Relaxed structures: ScPdGa

In ScPdGa, every Pd atom was replaced by Ni, Zn or Ag. Each began in the structure of ScPdGa, and the atoms and the lattice relaxed within its symmetry.

ScPdGa (P-62m), relaxed in r2SCAN (VASP):
{"group": "P-62m", "cell": {"a": 7.368, "c": 3.282}, "sites": [["Ga", "3g", 0, 0.7215, 0.5], ["Pd", "1a", 0, 0, 0], ["Pd", "2d", "1/3", "2/3", 0.5], ["Sc", "3f", 0, 0.391, 0]]}

ScPdGa (P-62m), relaxed in PBEsol (GPAW):
{"group": "P-62m", "cell": {"a": 7.327, "c": 3.243}, "sites": [["Ga", "3g", 0, 0.7217, 0.5], ["Pd", "1a", 0, 0, 0], ["Pd", "2d", "1/3", "2/3", 0.5], ["Sc", "3f", 0, 0.3912, 0]]}

ScPdGa (P-62m), relaxed in BEEF-vdW (VASP):
{"group": "P-62m", "cell": {"a": 7.468, "c": 3.291}, "sites": [["Ga", "3g", 0, 0.7191, 0.5], ["Pd", "1a", 0, 0, 0], ["Pd", "2d", "1/3", "2/3", 0.5], ["Sc", "3f", 0, 0.3888, 0]]}

ScNiGa (P-62m), relaxed in PBEsol (GPAW):
{"group": "P-62m", "cell": {"a": 6.767, "c": 3.44}, "sites": [["Ga", "3g", 0, 0.7418, 0.5], ["Ni", "1a", 0, 0, 0], ["Ni", "2d", "1/3", "2/3", 0.5], ["Sc", "3f", 0, 0.4082, 0]]}

ScNiGa (P-62m), relaxed in BEEF-vdW (VASP):
{"group": "P-62m", "cell": {"a": 6.88, "c": 3.486}, "sites": [["Ga", "3g", 0, 0.7406, 0.5], ["Ni", "1a", 0, 0, 0], ["Ni", "2d", "1/3", "2/3", 0.5], ["Sc", "3f", 0, 0.4068, 0]]}

ScZnGa (P-62m), relaxed in PBEsol (GPAW):
{"group": "P-62m", "cell": {"a": 7.191, "c": 3.405}, "sites": [["Ga", "3g", 0, 0.7206, 0.5], ["Sc", "3f", 0, 0.3807, 0], ["Zn", "1a", 0, 0, 0], ["Zn", "2d", "1/3", "2/3", 0.5]]}

ScZnGa (P-62m), relaxed in BEEF-vdW (VASP):
{"group": "P-62m", "cell": {"a": 7.408, "c": 3.384}, "sites": [["Ga", "3g", 0, 0.7149, 0.5], ["Sc", "3f", 0, 0.3753, 0], ["Zn", "1a", 0, 0, 0], ["Zn", "2d", "1/3", "2/3", 0.5]]}

ScAgGa (P-62m), relaxed in PBEsol (GPAW):
{"group": "P-62m", "cell": {"a": 7.411, "c": 3.379}, "sites": [["Ag", "1a", 0, 0, 0], ["Ag", "2d", "1/3", "2/3", 0.5], ["Ga", "3g", 0, 0.7205, 0.5], ["Sc", "3f", 0, 0.3871, 0]]}

ScAgGa (P-62m), relaxed in BEEF-vdW (VASP):
{"group": "P-62m", "cell": {"a": 7.656, "c": 3.37}, "sites": [["Ag", "1a", 0, 0, 0], ["Ag", "2d", "1/3", "2/3", 0.5], ["Ga", "3g", 0, 0.714, 0.5], ["Sc", "3f", 0, 0.3795, 0]]}

ScNiGa (P-62m), held on the lattice of ScPdGa, relaxed in r2SCAN (VASP):
{"group": "P-62m", "cell": {"a": 7.368, "c": 3.282}, "sites": [["Ga", "3g", 0, 0.7315, 0.5], ["Ni", "1a", 0, 0, 0], ["Ni", "2d", "1/3", "2/3", 0.5], ["Sc", "3f", 0, 0.399, 0]]}

ScNiGa (P-62m), held on the lattice of ScPdGa, relaxed in PBEsol (GPAW):
{"group": "P-62m", "cell": {"a": 7.327, "c": 3.243}, "sites": [["Ga", "3g", 0, 0.7322, 0.5], ["Ni", "1a", 0, 0, 0], ["Ni", "2d", "1/3", "2/3", 0.5], ["Sc", "3f", 0, 0.3999, 0]]}

ScNiGa (P-62m), held on the lattice of ScPdGa, relaxed in BEEF-vdW (VASP):
{"group": "P-62m", "cell": {"a": 7.469, "c": 3.291}, "sites": [["Ga", "3g", 0, 0.7292, 0.5], ["Ni", "1a", 0, 0, 0], ["Ni", "2d", "1/3", "2/3", 0.5], ["Sc", "3f", 0, 0.3972, 0]]}
